Relaxed structures: Zr3TiO8

In Zr3TiO8, one Ti atom in 4 was replaced by Nb, Hf or Bi. All runs used one cell of 48 atoms, in which the atoms and the lattice relaxed.

Zr3TiO8 (P-43m), relaxed in r2SCAN:
{"group": "P-43m", "cell": {"a": 5.078}, "sites": [["O", "4e", 0.2063, 0.2063, 0.7937], ["O", "4e", 0.2889, 0.2889, 0.2889], ["Ti", "1b", 0.5, 0.5, 0.5], ["Zr", "3d", 0, 0, 0.5]]}

Zr3TiO8 (P-43m), relaxed in r2SCAN+D3(BJ):
{"group": "P-43m", "cell": {"a": 5.064}, "sites": [["O", "4e", 0.2069, 0.2069, 0.7931], ["O", "4e", 0.2886, 0.2886, 0.2886], ["Ti", "1b", 0.5, 0.5, 0.5], ["Zr", "3d", 0, 0, 0.5]]}

Zr3TiO8 (P-43m), relaxed in HSE12:
{"group": "P-43m", "cell": {"a": 5.051}, "sites": [["O", "4e", 0.2064, 0.2064, 0.7936], ["O", "4e", 0.2892, 0.2892, 0.2892], ["Ti", "1b", 0.5, 0.5, 0.5], ["Zr", "3d", 0, 0, 0.5]]}

Nb substituting for Ti in Zr3TiO8 (P-43m), 1 in 4, spin-polarized, relaxed in r2SCAN (doubtful: the run may have ended in a false, metastable or unconverged electronic or spin state):
{"group": "I-43m", "cell": {"a": 10.172}, "sites": [["Nb", "2a", 0, 0, 0], ["O", "8c", 0.1112, 0.1112, 0.8888], ["O", "8c", 0.1413, 0.1413, 0.1413], ["O", "24g", 0.1046, 0.1046, 0.3925], ["O", "24g", 0.1445, 0.3518, 0.3518], ["Ti", "6b", 0, 0, 0.5], ["Zr", "24g", 0.0021, 0.2501, 0.7499]]}

Nb substituting for Ti in Zr3TiO8 (P-43m), 1 in 4, spin-polarized, relaxed in PBEsol:
{"group": "I-43m", "cell": {"a": 10.121}, "sites": [["Nb", "2a", 0, 0, 0], ["O", "8c", 0.1092, 0.1092, 0.8908], ["O", "8c", 0.1421, 0.1421, 0.1421], ["O", "24g", 0.1067, 0.1067, 0.3928], ["O", "24g", 0.1458, 0.3539, 0.3539], ["Ti", "6b", 0, 0, 0.5], ["Zr", "24g", 0.0002, 0.2514, 0.2514]]}

Nb substituting for Ti in Zr3TiO8 (P-43m), 1 in 4, spin-polarized, relaxed in r2SCAN+D3(BJ) (doubtful: the run may have ended in a false, metastable or unconverged electronic or spin state):
{"group": "I-43m", "cell": {"a": 10.144}, "sites": [["Nb", "2a", 0, 0, 0], ["O", "8c", 0.1115, 0.1115, 0.8885], ["O", "8c", 0.141, 0.141, 0.141], ["O", "24g", 0.1048, 0.1048, 0.3923], ["O", "24g", 0.1442, 0.3521, 0.3521], ["Ti", "6b", 0, 0, 0.5], ["Zr", "24g", 0.0021, 0.2501, 0.7499]]}

Hf substituting for Ti in Zr3TiO8 (P-43m), 1 in 4, relaxed in r2SCAN:
{"group": "I-43m", "cell": {"a": 10.179}, "sites": [["Hf", "2a", 0, 0, 0], ["O", "8c", 0.113, 0.113, 0.887], ["O", "8c", 0.141, 0.141, 0.141], ["O", "24g", 0.1042, 0.1042, 0.3921], ["O", "24g", 0.1434, 0.3514, 0.3514], ["Ti", "6b", 0, 0, 0.5], ["Zr", "24g", 0.0032, 0.25, 0.75]]}

Hf substituting for Ti in Zr3TiO8 (P-43m), 1 in 4, relaxed in PBEsol:
{"group": "I-43m", "cell": {"a": 10.13}, "sites": [["Hf", "2a", 0, 0, 0], ["O", "8c", 0.1135, 0.1135, 0.8865], ["O", "8c", 0.1408, 0.1408, 0.1408], ["O", "24g", 0.1047, 0.1047, 0.3917], ["O", "24g", 0.143, 0.352, 0.352], ["Ti", "6b", 0, 0, 0.5], ["Zr", "24g", 0.0031, 0.25, 0.75]]}

Hf substituting for Ti in Zr3TiO8 (P-43m), 1 in 4, relaxed in r2SCAN+D3(BJ):
{"group": "I-43m", "cell": {"a": 10.151}, "sites": [["Hf", "2a", 0, 0, 0], ["O", "8c", 0.1132, 0.1132, 0.8868], ["O", "8c", 0.1409, 0.1409, 0.1409], ["O", "24g", 0.1044, 0.1044, 0.392], ["O", "24g", 0.1431, 0.3518, 0.3518], ["Ti", "6b", 0, 0, 0.5], ["Zr", "24g", 0.0031, 0.25, 0.75]]}

Hf substituting for Ti in Zr3TiO8 (P-43m), 1 in 4, relaxed in HSE12:
{"group": "I-43m", "cell": {"a": 10.127}, "sites": [["Hf", "2a", 0, 0, 0], ["O", "8c", 0.1136, 0.1136, 0.8864], ["O", "8c", 0.1405, 0.1405, 0.1405], ["O", "24g", 0.104, 0.104, 0.3921], ["O", "24g", 0.1431, 0.3513, 0.3513], ["Ti", "6b", 0, 0, 0.5], ["Zr", "24g", 0.0035, 0.25, 0.75]]}

Hf substituting for Ti in Zr3TiO8 (P-43m), 1 in 4, relaxed in HSE06:
{"group": "I-43m", "cell": {"a": 10.144}, "sites": [["Hf", "2a", 0, 0, 0], ["O", "8c", 0.1135, 0.1135, 0.8865], ["O", "8c", 0.1406, 0.1406, 0.1406], ["O", "24g", 0.104, 0.104, 0.3921], ["O", "24g", 0.1432, 0.3512, 0.3512], ["Ti", "6b", 0, 0, 0.5], ["Zr", "24g", 0.0035, 0.25, 0.75]]}

Bi substituting for Ti in Zr3TiO8 (P-43m), 1 in 4, spin-polarized, relaxed in r2SCAN:
{"group": "I-43m", "cell": {"a": 10.221}, "sites": [["Bi", "2a", 0, 0, 0], ["O", "8c", 0.1185, 0.1185, 0.8815], ["O", "8c", 0.1445, 0.1445, 0.1445], ["O", "24g", 0.1043, 0.1043, 0.3929], ["O", "24g", 0.1424, 0.3521, 0.3521], ["Ti", "6b", 0, 0, 0.5], ["Zr", "24g", 0.0032, 0.2515, 0.7485]]}

Bi substituting for Ti in Zr3TiO8 (P-43m), 1 in 4, spin-polarized, relaxed in PBEsol:
{"group": "I-43m", "cell": {"a": 10.173}, "sites": [["Bi", "2a", 0, 0, 0], ["O", "8c", 0.1192, 0.1192, 0.8808], ["O", "8c", 0.1444, 0.1444, 0.1444], ["O", "24g", 0.1049, 0.1049, 0.3925], ["O", "24g", 0.1419, 0.3529, 0.3529], ["Ti", "6b", 0, 0, 0.5], ["Zr", "24g", 0.0032, 0.2516, 0.7484]]}

Bi substituting for Ti in Zr3TiO8 (P-43m), 1 in 4, spin-polarized, relaxed in r2SCAN+D3(BJ):
{"group": "I-43m", "cell": {"a": 10.193}, "sites": [["Bi", "2a", 0, 0, 0], ["O", "8c", 0.1186, 0.1186, 0.8814], ["O", "8c", 0.1445, 0.1445, 0.1445], ["O", "24g", 0.1046, 0.1046, 0.3927], ["O", "24g", 0.1421, 0.3525, 0.3525], ["Ti", "6b", 0, 0, 0.5], ["Zr", "24g", 0.0031, 0.2515, 0.7485]]}

Bi substituting for Ti in Zr3TiO8 (P-43m), 1 in 4, spin-polarized, relaxed in HSE12:
{"group": "I-43m", "cell": {"a": 10.165}, "sites": [["Bi", "2a", 0, 0, 0], ["O", "8c", 0.1181, 0.1181, 0.8819], ["O", "8c", 0.1444, 0.1444, 0.1444], ["O", "24g", 0.1042, 0.1042, 0.3931], ["O", "24g", 0.1425, 0.3522, 0.3522], ["Ti", "6b", 0, 0, 0.5], ["Zr", "24g", 0.0031, 0.2515, 0.7485]]}

Bi substituting for Ti in Zr3TiO8 (P-43m), 1 in 4, spin-polarized, relaxed in HSE06:
{"group": "I-43m", "cell": {"a": 10.184}, "sites": [["Bi", "2a", 0, 0, 0], ["O", "8c", 0.1183, 0.1183, 0.8817], ["O", "8c", 0.1444, 0.1444, 0.1444], ["O", "24g", 0.1042, 0.1042, 0.3931], ["O", "24g", 0.1425, 0.352, 0.352], ["Ti", "6b", 0, 0, 0.5], ["Zr", "24g", 0.0032, 0.2515, 0.7485]]}
